Relaxed structures: SrCaCu2F8

In SrCaCu2F8, one Cu atom in 8 (site 2 of 2) was replaced by Cr, Ga or In. All runs used one cell of 48 atoms, in which the atoms and the lattice relaxed.

SrCaCu2F8 (I-4), spin-polarized, relaxed in r2SCAN:
{"group": "I-4", "cell": {"a": 5.539, "c": 10.554}, "sites": [["Ca", "2c", 0, 0.5, 0.25], ["Cu", "2b", 0, 0, 0.5], ["Cu", "2d", 0, 0.5, 0.75], ["F", "8g", 0.1285, 0.7054, 0.4406], ["F", "8g", 0.1557, 0.2135, 0.8033], ["Sr", "2a", 0, 0, 0]]}

SrCaCu2F8 (I-4), spin-polarized, relaxed in PBEsol:
{"group": "I-4", "cell": {"a": 5.522, "c": 10.556}, "sites": [["Ca", "2c", 0, 0.5, 0.25], ["Cu", "2b", 0, 0, 0.5], ["Cu", "2d", 0, 0.5, 0.75], ["F", "8g", 0.1291, 0.7041, 0.4413], ["F", "8g", 0.155, 0.2116, 0.8028], ["Sr", "2a", 0, 0, 0]]}

SrCaCu2F8 (I-4), spin-polarized, relaxed in r2SCAN+D3(BJ):
{"group": "I-4", "cell": {"a": 5.531, "c": 10.458}, "sites": [["Ca", "2c", 0, 0.5, 0.25], ["Cu", "2b", 0, 0, 0.5], ["Cu", "2d", 0, 0.5, 0.75], ["F", "8g", 0.1274, 0.704, 0.4416], ["F", "8g", 0.1549, 0.2124, 0.8024], ["Sr", "2a", 0, 0, 0]]}

SrCaCu2F8 (I-4), spin-polarized, relaxed in HSE06:
{"group": "I-4", "cell": {"a": 5.532, "c": 10.887}, "sites": [["Ca", "2c", 0, 0.5, 0.25], ["Cu", "2b", 0, 0, 0.5], ["Cu", "2d", 0, 0.5, 0.75], ["F", "8g", 0.1359, 0.7119, 0.4352], ["F", "8g", 0.16, 0.2187, 0.8085], ["Sr", "2a", 0, 0, 0]]}

Cr substituting for Cu (site 2 of 2) in SrCaCu2F8 (I-4), 1 in 8, spin-polarized, relaxed in r2SCAN:
48
Lattice="5.379 5.4846 0 -5.2759 5.3813 0 -0.0516 -5.433 11.2383" pbc="T T T"
Sr 0.046 5.562 0.051
Sr 0.114 10.733 0.051
F 3.414 4.057 0.585
F 2.022 6.857 0.585
F 1.261 1.843 1.06
F -1.204 3.587 1.06
F -0.912 1.083 2.047
F 0.969 4.347 2.047
F -4.28 4.229 2.119
F -0.938 6.582 2.119
Cr 0.029 2.715 2.298
Cu 0.08 8.148 2.665
Ca 2.718 5.457 2.847
Ca -2.609 5.405 3.258
F 3.808 3.557 3.382
F 1.628 7.357 3.382
F 1.28 1.945 3.58
F -1.223 3.484 3.58
F -1.453 0.601 4.687
F 1.51 4.829 4.687
F 1.4 -0.759 5.024
F -1.343 6.189 5.024
Sr -2.675 2.472 5.525
Sr 2.732 2.957 5.525
Cu -0.003 0.11 6.103
Cu 0.06 5.32 6.103
F 0.963 1.677 6.407
F -0.906 3.752 6.407
F -0.807 -1.494 6.73
F -4.515 1.438 6.73
F -1.398 1.083 7.331
F 1.455 4.347 7.331
F 1.957 -1.666 7.815
F 3.376 1.714 7.815
Cu 2.666 0.024 8.309
Ca 0.029 2.715 8.293
Cu -2.661 -0.028 8.414
Ca -0.023 -2.718 8.517
F 1.024 0.743 8.967
F -0.967 4.686 8.967
F -1.69 -1.272 9.672
F -3.632 1.217 9.672
F -1.132 1.92 10.179
F 1.19 3.509 10.179
F -1.032 -3.731 10.294
F 0.986 -1.705 10.294
Cu -2.76 2.678 10.739
Cu 2.817 2.752 10.739

Cr substituting for Cu (site 2 of 2) in SrCaCu2F8 (I-4), 1 in 8, spin-polarized, relaxed in PBEsol:
48
Lattice="5.3658 5.4579 0 -5.2685 5.3606 0 -0.0486 -5.4092 11.2654" pbc="T T T"
Sr 0.065 5.544 0.062
Sr 0.086 10.681 0.062
F 3.404 4.038 0.57
F 2.016 6.825 0.57
F 1.223 1.838 1.06
F -1.169 3.568 1.06
F -0.927 1.1 2.063
F -4.272 4.236 2.119
F 0.981 4.305 2.063
F -0.942 6.53 2.119
Cr 0.027 2.703 2.295
Cu 0.076 8.112 2.682
Ca 2.71 5.432 2.907
Ca -2.607 5.383 3.262
F 3.781 3.531 3.411
F 1.639 7.333 3.411
F 1.255 1.939 3.568
F -1.201 3.467 3.568
F -1.461 0.625 4.712
F 1.515 4.781 4.712
F 1.411 -0.751 5.026
F -1.357 6.157 5.026
Sr -2.679 2.476 5.549
Sr 2.733 2.93 5.549
Cu 0.003 0.11 6.117
Cu 0.051 5.296 6.117
F 0.954 1.689 6.43
F -0.9 3.717 6.43
F -0.811 -1.493 6.746
F -4.501 1.441 6.746
F -1.411 1.065 7.367
F 1.465 4.341 7.367
F 1.951 -1.669 7.831
F 3.372 1.715 7.831
Cu 2.661 0.023 8.329
Ca 0.027 2.703 8.317
Cu -2.656 -0.026 8.441
Ca -0.022 -2.706 8.528
F 1.022 0.753 9
F -0.968 4.652 9
F -1.681 -1.253 9.676
F -3.631 1.201 9.676
F -1.132 1.884 10.198
F 1.186 3.522 10.198
F -1.018 -3.713 10.312
F 0.974 -1.7 10.312
Cu -2.751 2.678 10.726
Cu 2.805 2.728 10.726

Cr substituting for Cu (site 2 of 2) in SrCaCu2F8 (I-4), 1 in 8, spin-polarized, relaxed in HSE06:
48
Lattice="5.3877 5.5035 0 -5.3109 5.4258 0 -0.0384 -5.4646 11.4288" pbc="T T T"
Sr 0.054 5.571 0.051
Sr 0.067 10.819 0.051
F 3.461 4.003 0.576
F 1.971 6.962 0.576
F 1.218 1.875 1.069
F -1.174 3.586 1.069
F -0.94 1.099 2.096
F 0.984 4.362 2.096
F -4.332 4.254 2.17
F -0.935 6.633 2.17
Cr 0.022 2.73 2.333
Cu 0.06 8.195 2.709
Ca 2.716 5.482 2.984
Ca -2.633 5.443 3.345
F 3.848 3.576 3.475
F 1.583 7.388 3.475
F 1.284 1.951 3.605
F -1.24 3.51 3.605
F -1.471 0.651 4.788
F 1.515 4.81 4.788
F 1.378 -0.746 5.095
F -1.334 6.207 5.095
Sr -2.703 2.514 5.645
Sr 2.747 2.947 5.645
Cu -0.022 0.117 6.201
Cu 0.066 5.344 6.201
F 0.996 1.652 6.522
F -0.952 3.809 6.522
F -0.785 -1.514 6.793
F -4.559 1.472 6.793
F -1.348 1.12 7.419
F 1.392 4.341 7.419
F 1.883 -1.609 7.884
F 3.471 1.644 7.884
Ca 0.022 2.73 8.442
Cu -2.672 -0.021 8.549
Cu 2.677 0.018 8.473
Ca -0.016 -2.734 8.662
F 1.103 0.839 9.162
F -1.059 4.622 9.162
F -1.633 -1.341 9.869
F -3.71 1.299 9.869
F -1.108 -3.81 10.424
F 1.075 -1.658 10.424
F -1.147 1.88 10.379
F 1.191 3.581 10.379
Cu -2.769 2.681 10.909
Cu 2.813 2.78 10.909

Ga substituting for Cu (site 2 of 2) in SrCaCu2F8 (I-4), 1 in 8, spin-polarized, relaxed in r2SCAN:
{"group": "I-4", "cell": {"a": 7.595, "c": 22.246}, "sites": [["Ca", "4e", 0, 0, 0.2561], ["Ca", "4f", 0, 0.5, 0.0071], ["Cu", "2a", 0, 0, 0], ["Cu", "2c", 0, 0.5, 0.25], ["Cu", "2d", 0, 0.5, 0.75], ["Cu", "8g", 0.2371, 0.7618, 0.6433], ["F", "8g", 0.0035, 0.1805, 0.3393], ["F", "8g", 0.0213, 0.7132, 0.6967], ["F", "8g", 0.0397, 0.801, 0.4586], ["F", "8g", 0.0429, 0.1796, 0.8269], ["F", "8g", 0.0464, 0.688, 0.574], ["F", "8g", 0.0507, 0.6892, 0.0974], ["F", "8g", 0.0852, 0.7786, 0.9766], ["F", "8g", 0.0977, 0.2797, 0.2267], ["Ga", "2b", 0, 0, 0.5], ["Sr", "8g", 0.2236, 0.7431, 0.8771]]}

Ga substituting for Cu (site 2 of 2) in SrCaCu2F8 (I-4), 1 in 8, spin-polarized, relaxed in PBEsol:
{"group": "I-4", "cell": {"a": 7.721, "c": 21.816}, "sites": [["Ca", "4e", 0, 0, 0.2512], ["Ca", "4f", 0, 0.5, 0.0021], ["Cu", "2a", 0, 0, 0], ["Cu", "2c", 0, 0.5, 0.25], ["Cu", "2d", 0, 0.5, 0.75], ["Cu", "8g", 0.2424, 0.2511, 0.3704], ["F", "8g", 0.0271, 0.1749, 0.3406], ["F", "8g", 0.0315, 0.6733, 0.0909], ["F", "8g", 0.0402, 0.6899, 0.5823], ["F", "8g", 0.0403, 0.7985, 0.4614], ["F", "8g", 0.0416, 0.1751, 0.8398], ["F", "8g", 0.0471, 0.277, 0.7161], ["F", "8g", 0.0676, 0.2769, 0.2212], ["F", "8g", 0.0755, 0.7771, 0.9723], ["Ga", "2b", 0, 0, 0.5], ["Sr", "8g", 0.2408, 0.7485, 0.8732]]}

Ga substituting for Cu (site 2 of 2) in SrCaCu2F8 (I-4), 1 in 8, spin-polarized, relaxed in HSE06:
{"group": "I-4", "cell": {"a": 7.662, "c": 22.438}, "sites": [["Ca", "4e", 0, 0, 0.256], ["Ca", "4f", 0, 0.5, 0.0046], ["Cu", "2a", 0, 0, 0], ["Cu", "2c", 0, 0.5, 0.25], ["Cu", "2d", 0, 0.5, 0.75], ["Cu", "8g", 0.235, 0.7602, 0.643], ["F", "8g", 0.005, 0.1859, 0.3392], ["F", "8g", 0.0229, 0.7216, 0.6953], ["F", "8g", 0.0423, 0.6887, 0.5749], ["F", "8g", 0.0424, 0.802, 0.4598], ["F", "8g", 0.0429, 0.1797, 0.8286], ["F", "8g", 0.0562, 0.691, 0.0971], ["F", "8g", 0.0769, 0.7791, 0.9739], ["F", "8g", 0.0858, 0.2786, 0.225], ["Ga", "2b", 0, 0, 0.5], ["Sr", "8g", 0.2261, 0.7452, 0.8764]]}

In substituting for Cu (site 2 of 2) in SrCaCu2F8 (I-4), 1 in 8, spin-polarized, relaxed in r2SCAN:
{"group": "I-4", "cell": {"a": 7.633, "c": 22.277}, "sites": [["Ca", "4e", 0, 0, 0.2559], ["Ca", "4f", 0, 0.5, 0.0063], ["Cu", "2a", 0, 0, 0], ["Cu", "2c", 0, 0.5, 0.25], ["Cu", "2d", 0, 0.5, 0.75], ["Cu", "8g", 0.2331, 0.7604, 0.6434], ["F", "8g", 0.0046, 0.1806, 0.3378], ["F", "8g", 0.0194, 0.711, 0.6957], ["F", "8g", 0.0352, 0.7187, 0.5711], ["F", "8g", 0.0427, 0.1835, 0.826], ["F", "8g", 0.0471, 0.7735, 0.4554], ["F", "8g", 0.0572, 0.697, 0.0974], ["F", "8g", 0.063, 0.7757, 0.9723], ["F", "8g", 0.093, 0.2794, 0.2261], ["In", "2b", 0, 0, 0.5], ["Sr", "8g", 0.228, 0.7519, 0.876]]}

In substituting for Cu (site 2 of 2) in SrCaCu2F8 (I-4), 1 in 8, spin-polarized, relaxed in PBEsol:
{"group": "I-4", "cell": {"a": 7.613, "c": 22.274}, "sites": [["Ca", "4e", 0, 0, 0.2557], ["Ca", "4f", 0, 0.5, 0.0058], ["Cu", "2a", 0, 0, 0], ["Cu", "2c", 0, 0.5, 0.25], ["Cu", "2d", 0, 0.5, 0.75], ["Cu", "8g", 0.2339, 0.7604, 0.644], ["F", "8g", 0.0043, 0.1786, 0.3377], ["F", "8g", 0.0183, 0.7087, 0.6963], ["F", "8g", 0.0331, 0.7182, 0.5712], ["F", "8g", 0.0406, 0.1847, 0.8257], ["F", "8g", 0.0475, 0.7723, 0.4555], ["F", "8g", 0.0561, 0.6967, 0.0977], ["F", "8g", 0.0642, 0.7752, 0.9724], ["F", "8g", 0.0943, 0.279, 0.2262], ["In", "2b", 0, 0, 0.5], ["Sr", "8g", 0.2286, 0.7522, 0.8765]]}

In substituting for Cu (site 2 of 2) in SrCaCu2F8 (I-4), 1 in 8, spin-polarized, relaxed in r2SCAN+D3(BJ):
{"group": "I-4", "cell": {"a": 7.608, "c": 22.18}, "sites": [["Ca", "4e", 0, 0, 0.256], ["Ca", "4f", 0, 0.5, 0.0066], ["Cu", "2a", 0, 0, 0], ["Cu", "2c", 0, 0.5, 0.25], ["Cu", "2d", 0, 0.5, 0.75], ["Cu", "8g", 0.2332, 0.7608, 0.6432], ["F", "8g", 0.004, 0.1809, 0.3378], ["F", "8g", 0.0191, 0.7115, 0.6956], ["F", "8g", 0.0362, 0.7197, 0.5707], ["F", "8g", 0.0431, 0.1833, 0.8258], ["F", "8g", 0.0472, 0.7733, 0.455], ["F", "8g", 0.0565, 0.6973, 0.0972], ["F", "8g", 0.0628, 0.7753, 0.9722], ["F", "8g", 0.0944, 0.2793, 0.2262], ["In", "2b", 0, 0, 0.5], ["Sr", "8g", 0.2271, 0.7516, 0.876]]}

In substituting for Cu (site 2 of 2) in SrCaCu2F8 (I-4), 1 in 8, spin-polarized, relaxed in HSE06:
{"group": "I-4", "cell": {"a": 7.676, "c": 22.494}, "sites": [["Ca", "4e", 0, 0, 0.256], ["Ca", "4f", 0, 0.5, 0.0055], ["Cu", "2a", 0, 0, 0], ["Cu", "2c", 0, 0.5, 0.25], ["Cu", "2d", 0, 0.5, 0.75], ["Cu", "8g", 0.2311, 0.7588, 0.643], ["F", "8g", 0.0056, 0.1863, 0.3375], ["F", "8g", 0.0211, 0.7187, 0.6936], ["F", "8g", 0.0351, 0.7168, 0.5714], ["F", "8g", 0.0424, 0.1823, 0.8276], ["F", "8g", 0.0493, 0.7751, 0.4565], ["F", "8g", 0.0607, 0.6977, 0.0976], ["F", "8g", 0.0612, 0.7767, 0.9713], ["F", "8g", 0.0845, 0.279, 0.2246], ["In", "2b", 0, 0, 0.5], ["Sr", "8g", 0.229, 0.7522, 0.8757]]}
